Orthorhombic Fe3MnNi2B6 from first principles

Fe3MnNi2B6 was modelled from Fe3CoNi2B6 (Amm2; itself made from NiB by substitution) by replacing Co by Mn.

Method
The geometry is from PBE (VASP, 520 eV cutoff) under symmetry constraints. Values from the machine-learned potential MACE-MPA-0 follow a separate relaxation.

Computing times, on virtual CPUs of a shared server
Method | k-points | One run
PBE (VASP) | 4×12×12 | 3.6 min on 16 CPUs
MACE-MPA-0 | n/a | under 1 s on 1 CPU
One run is the wall time to compute the 12-atom cell from scratch, at fixed geometry with those k-points, plus any analysis of its bands, orbitals and charges, which differs between methods.

The density of states is a broadened average over interpolated bands, and can be 20% or more from the value at the Fermi level itself. The formation energy's elemental references include antiferromagnetic fcc Mn. Bulk Fe3MnNi2B6 was computed with parallel spins. At its relaxed geometry under PBE, one antiparallel start ends about 90 meV per magnetic atom higher, and no other order was tried.

Structure
{"space_group": "Amm2 (No. 38)", "abc_angstrom": [8.883, 2.938, 7.46], "angles": [90, 90, 90], "sites": [["B", "2b", 0.5, 0, 0.5679], ["B", "4c", 0.3336, 0, 0.432], ["B", "4c", 0.1654, 0, 0.5704], ["B", "2a", 0, 0, 0.4306], ["Fe", "4c", 0.3352, 0, 0.1425], ["Fe", "2a", 0, 0, 0.1432], ["Mn", "2b", 0.5, 0, 0.8561], ["Ni", "4c", 0.1692, 0, 0.8562]]}

Properties
Property | Method and value
Formation energy (eV/atom) | PBE gives −0.355, MACE-MPA-0 gives −0.328
Spin moment per atom (μB) | PBE gives 0.52
Volume per atom (Å³) | PBE gives 8.11, MACE-MPA-0 gives 7.82
Bulk modulus (GPa) | MACE-MPA-0 gives 218
Density of states within 0.4 eV of E_F (states/eV per atom) | PBE gives 0.51

It has no band gap in PBE.

Stability
At 0 K, MACE-MPA-0 finds no imaginary vibration in a supercell of 48 atoms.